Trigonal ScZr2Rh4Zn from first principles

The starting structure is a calculated one from the Alexandria database (agm004802657).

We optimised the atoms and lattice with plane-wave r2SCAN in VASP, keeping the symmetry. We then ran LDA (VASP) on the result. For comparison we relaxed it with the machine-learned potential PET-MAD-S 1.6.

Computing times, on virtual CPUs of a shared Intel Xeon server
Method | k-points | One run
r2SCAN (VASP) | 9×9×9 | not given
r2SCAN (GPAW) | 9×9×9 | 48 min on 8 CPUs
LDA (VASP) | 9×9×9 | not given
rMS-RPBEl (VASP) | 9×9×9 | not given
PET-MAD-S 1.6 | n/a | under 1 s on 1 CPU
One run is the wall time to compute the 8-atom cell from scratch, at fixed geometry with those k-points, plus any analysis of its bands, orbitals and charges, which differs between methods.

The density of states is a broadened average over interpolated bands, and can be 20% or more from the value at the Fermi level itself.

{"space_group": "R-3m (No. 166, hexagonal axes)", "abc_angstrom": [4.514, 4.514, 22.186], "angles": [90, 90, 120], "sites": [["Sc", "3a", 0, 0, 0], ["Zn", "3b", 0, 0, 0.5], ["Zr", "6c", 0, 0, 0.2447], ["Rh", "6c", 0, 0, 0.1231], ["Rh", "6c", 0, 0, 0.3743]]}

Formation energy (eV/atom): r2SCAN gives −0.896, PET-MAD-S 1.6 gives −0.912
Volume per atom (Å³): r2SCAN gives 16.31, PET-MAD-S 1.6 gives 16.25
Density of states at E_F (states/eV per atom): r2SCAN gives 0.59, LDA gives 0.65

It has no band gap in r2SCAN, and the states at the Fermi level are mainly Rh d.

At 0 K, PET-MAD-S 1.6 finds almost no stiffness against one strain.